Relaxed structures: BaHfInSi2

In BaHfInSi2, every Hf atom was replaced by Sc, Ti, Zr or Ta. Each began in the structure of BaHfInSi2, and the atoms and the lattice relaxed within its symmetry.

BaTaInSi2 (Cmmm), held on the lattice of BaHfInSi2, relaxed in PBE (VASP):
{"group": "Cmmm", "cell": {"a": 10.941, "b": 11.503, "c": 3.897}, "sites": [["Ba", "4h", 0.1553, 0, 0.5], ["In", "4e", 0.25, 0.25, 0], ["Si", "4g", 0.108, 0.5, 0], ["Si", "4i", 0, 0.2011, 0], ["Ta", "4j", 0, 0.3653, 0.5]]}
